Crystal record: SrPdSe (I41md)

This crystal was built from SrPdTe (I41md) by replacing Te by Se.

How was it computed?
Structure relaxed by r2SCAN in the program VASP. Also run on that structure: the hybrid HSE06 (VASP). Relaxed separately: PBEsol (GPAW) and the machine-learned potential PET-OMat-S.

Computing times, on virtual CPUs of a shared Intel Xeon server
Method | k-points | One run
r2SCAN (VASP) | 9×9×9 | not given
r2SCAN (GPAW) | 9×9×9 | 8.9 min on 8 CPUs
PBEsol (GPAW) | 9×9×9 | 2.4 min on 6 CPUs
MS2 (VASP) | 9×9×9 | not given
HSE06 (VASP) | 5×5×5 | not given
PET-OMat-S | n/a | under 1 s on 1 CPU
One run is the wall time to compute the 6-atom cell from scratch, at fixed geometry with those k-points, plus any analysis of its bands, orbitals and charges, which differs between methods.

The density of states is a broadened average over interpolated bands, and can be 20% or more from the value at the Fermi level itself.

What does the calculation predict?
Property | Method and value
Band gap (eV) | r2SCAN gives 0.16, HSE06 gives 0.66, PBEsol gives 0.00
Formation energy (eV/atom) | r2SCAN gives −1.349, PBEsol gives −1.206, PET-OMat-S gives −1.199
Volume per atom (Å³) | r2SCAN gives 23.72, PBEsol gives 23.01, PET-OMat-S gives 24.28
Bulk modulus (GPa) | PET-OMat-S gives 59
Density of states at E_F (states/eV per atom) | PBEsol gives 0.08

VdW-DF2 in the program VASP disagrees on the volume per atom, giving 26.39 Å³.

What is known of its stability?
At 0 K, PET-OMat-S finds no imaginary vibration in a supercell of 24 atoms.

Where are the atoms?
data_SrPdSe
_symmetry_space_group_name_H-M 'I41md'
_symmetry_Int_Tables_number 109
_cell_length_a 4.276
_cell_length_b 4.276
_cell_length_c 15.566
_cell_angle_alpha 90
_cell_angle_beta 90
_cell_angle_gamma 90
loop_
_atom_site_label
_atom_site_fract_x
_atom_site_fract_y
_atom_site_fract_z
Sr1 0 0 0.9985
Pd1 0 0 0.579
Se1 0 0 0.4162